Relaxed structures: Sn6SiO8

A uniaxial stress strained Sn6SiO8 along [0001]. Positive strain is tensile. The atoms and the rest of the lattice relaxed, so that the only stress is the imposed one.

Sn6SiO8 (P63mc), unstable to distortion according to a learned potential, relaxed in PBE (Quantum ESPRESSO):
{"group": "P6_3mc", "cell": {"a": 7.405, "c": 12.058}, "sites": [["O", "2b", "1/3", "2/3", 0.1183], ["O", "2b", "1/3", "2/3", 0.7333], ["O", "6c", 0.089, 0.5445, 0.5489], ["O", "6c", 0.1918, 0.3836, 0.9188], ["Si", "2b", "1/3", "2/3", 0.5956], ["Sn", "6c", 0.0112, 0.5056, 0.8516], ["Sn", "6c", 0.172, 0.344, 0.0926]]}

Sn6SiO8 (P63mc), -1% uniaxial strain along [0001], relaxed in PBE (Quantum ESPRESSO):
{"group": "P6_3mc", "cell": {"a": 7.423, "c": 11.938}, "sites": [["O", "2b", "1/3", "2/3", 0.1181], ["O", "2b", "1/3", "2/3", 0.7339], ["O", "6c", 0.0892, 0.5446, 0.5485], ["O", "6c", 0.1916, 0.3832, 0.9185], ["Si", "2b", "1/3", "2/3", 0.595], ["Sn", "6c", 0.0118, 0.5059, 0.851], ["Sn", "6c", 0.1722, 0.3445, 0.0938]]}

Sn6SiO8 (P63mc), -0.5% uniaxial strain along [0001], relaxed in PBE (Quantum ESPRESSO):
{"group": "P6_3mc", "cell": {"a": 7.415, "c": 11.998}, "sites": [["O", "2b", "1/3", "2/3", 0.1182], ["O", "2b", "1/3", "2/3", 0.7336], ["O", "6c", 0.0891, 0.5445, 0.5487], ["O", "6c", 0.1917, 0.3834, 0.9187], ["Si", "2b", "1/3", "2/3", 0.5953], ["Sn", "6c", 0.0116, 0.5058, 0.8513], ["Sn", "6c", 0.1721, 0.3443, 0.0932]]}

Sn6SiO8 (P63mc), +0.5% uniaxial strain along [0001], relaxed in PBE (Quantum ESPRESSO):
{"group": "P6_3mc", "cell": {"a": 7.399, "c": 12.118}, "sites": [["O", "2b", "1/3", "2/3", 0.1183], ["O", "2b", "1/3", "2/3", 0.733], ["O", "6c", 0.0889, 0.5444, 0.5491], ["O", "6c", 0.1919, 0.3838, 0.9189], ["Si", "2b", "1/3", "2/3", 0.5959], ["Sn", "6c", 0.011, 0.5055, 0.8518], ["Sn", "6c", 0.172, 0.3439, 0.092]]}

Sn6SiO8 (P63mc), +1% uniaxial strain along [0001], relaxed in PBE (Quantum ESPRESSO):
{"group": "P6_3mc", "cell": {"a": 7.392, "c": 12.179}, "sites": [["O", "2b", "1/3", "2/3", 0.1184], ["O", "2b", "1/3", "2/3", 0.7327], ["O", "6c", 0.0888, 0.5444, 0.5493], ["O", "6c", 0.192, 0.384, 0.9191], ["Si", "2b", "1/3", "2/3", 0.5961], ["Sn", "6c", 0.0108, 0.5054, 0.8521], ["Sn", "6c", 0.1719, 0.3438, 0.0914]]}

Sn6SiO8 (P63mc), +1% uniaxial strain along [0001], other dimensions held, relaxed in PBE (Quantum ESPRESSO):
{"group": "P6_3mc", "cell": {"a": 7.406, "c": 12.179}, "sites": [["O", "2b", "1/3", "2/3", 0.1183], ["O", "2b", "1/3", "2/3", 0.7327], ["O", "6c", 0.089, 0.5445, 0.5493], ["O", "6c", 0.1923, 0.3846, 0.9191], ["Si", "2b", "1/3", "2/3", 0.596], ["Sn", "6c", 0.0112, 0.5056, 0.8522], ["Sn", "6c", 0.1721, 0.3443, 0.0914]]}
